Relaxed structures: InAlP2

One point defect at a time was put into InAlP2: P vacancy (next to 1 Al and 3 In); P-on-In antisite. The perfect cell has 28 atoms. Its lattice was held, and the atoms relaxed.

A neutral P vacancy (next to 1 Al and 3 In) in InAlP2 (R3m), 28-atom cell, relaxed in PBEsol (GPAW):
{"group": "R3", "cell": {"a": 10.607, "c": 19.651}, "sites": [["Al", "3a", 0, 0, 0.8391], ["Al", "9b", 0.0449, 0.2385, 0.5245], ["Al", "9b", 0.1465, 0.716, 0.8602], ["In", "3a", 0, 0, 0.3585], ["In", "9b", 0.0368, 0.1914, 0.0231], ["In", "9b", 0.1467, 0.7229, 0.3548], ["P", "3a", 0, 0, 0.4889], ["P", "9b", 0.0487, 0.2354, 0.1541], ["P", "9b", 0.0579, 0.2517, 0.6449], ["P", "9b", 0.141, 0.7146, 0.4872], ["P", "9b", 0.1462, 0.7291, 0.9802]]}

A neutral P-on-In antisite in InAlP2 (R3m), 28-atom cell, relaxed in PBEsol (GPAW):
{"group": "R3", "cell": {"a": 10.607, "c": 19.651}, "sites": [["Al", "3a", 0, 0, 0.7143], ["Al", "9b", 0.0481, 0.233, 0.3831], ["Al", "9b", 0.1453, 0.7147, 0.7104], ["In", "9b", 0.0571, 0.2463, 0.8821], ["In", "9b", 0.148, 0.7263, 0.2158], ["P", "3a", 0, 0, 0.2054], ["P", "3a", 0, 0, 0.3512], ["P", "3a", 0, 0, 0.8353], ["P", "9b", 0.0502, 0.2423, 0.0112], ["P", "9b", 0.0588, 0.2453, 0.5027], ["P", "9b", 0.1428, 0.7156, 0.3455], ["P", "9b", 0.1585, 0.7068, 0.8304]]}
